Computed properties of FeRhCu (P4/nmm)

This crystal was derived from FeRhPd (P4/nmm) by replacing Pd by Cu.

Structure relaxed by PBEsol in the program VASP. Relaxed separately: the machine-learned potential MACE-MPA-0.

Computing times, on virtual CPUs of a shared AMD EPYC server
Method | k-points | One run
PBEsol (VASP) | 14×14×3 | not given
SCAN+rVV10 (VASP) | 14×14×3 | not given
r2SCAN (GPAW) | 14×14×3 | 6.7 min on 8 CPUs
MACE-MPA-0 | n/a | under 1 s on 1 CPU
PBEsol+DMFT (w2dynamics) | 18×18×4 | not given
One run is the wall time to compute the 6-atom cell from scratch, at fixed geometry with those k-points, plus any analysis of its bands, orbitals and charges, which differs between methods. DMFT's k-points and times are for primitive cells, which can have fewer atoms, and one run covers its bands and all the iterations of its loop.

The anisotropy is the energy with the spins across an axis, as a mean over such directions, less that with them along it. Here that axis is the crystal's main axis of symmetry. It is the spin-orbit part alone, with no dipolar or shape energy, for a perfectly ordered crystal at 0 K, from the magnetic force theorem on a finer k-mesh than the one listed (in the first method, 25×25×6). In tests on 17 metals, PBEsol gave the measured sign for 16, but came within a factor of two for only 10. Bulk FeRhCu was computed with parallel spins. At its relaxed geometry under PBEsol, one antiparallel start ends about 20 meV per magnetic atom higher, and no other order was tried.

The crystal is tetragonal (P4/nmm). Its primitive cell in JSON:
{"lattice_angstrom": [[2.6149, 0.0, 0.0], [0.0, 2.6149, 0.0], [0.0, 0.0, 10.6362]], "species": ["Fe", "Fe", "Rh", "Rh", "Cu", "Cu"], "fractional": [[0.5, 0.0, 0.2589], [0.0, 0.5, 0.7411], [0.5, 0.0, 0.9087], [0.0, 0.5, 0.0913], [0.5, 0.0, 0.5797], [0.0, 0.5, 0.4203]]}

Property | Method and value
Formation energy (eV/atom) | PBEsol gives 0.082, MACE-MPA-0 gives 0.070
Spin moment per atom (μB) | PBEsol gives 0.80
Volume per atom (Å³) | PBEsol gives 12.12, MACE-MPA-0 gives 13.00
Magnetocrystalline anisotropy (positive for an easy axis), in meV/atom | PBEsol gives 0.028

It has no band gap in PBEsol, and the states at the Fermi level are mainly Fe d and Rh d. r2SCAN in the program GPAW disagrees on the spin moment per atom, giving 1.05 μB. SCAN+rVV10 in the program VASP disagrees on the spin moment per atom, giving 1.02 μB. Dynamical mean-field theory (PBEsol+DMFT in w2dynamics; U = 6.6 eV and J = 0.82 eV on Fe d; U = 4.5 eV and J = 0.67 eV on Rh d) describes the paramagnet at 600 K. Such results depend on U and J. The paramagnet is a metal whose carriers scatter strongly off the large moments of Fe, so no mass enhancement is given. It has unscreened d moments of up to 2.1 μB.

At 0 K, MACE-MPA-0 finds no imaginary vibration at the zone centre. In PBEsol it is unstable against its elements.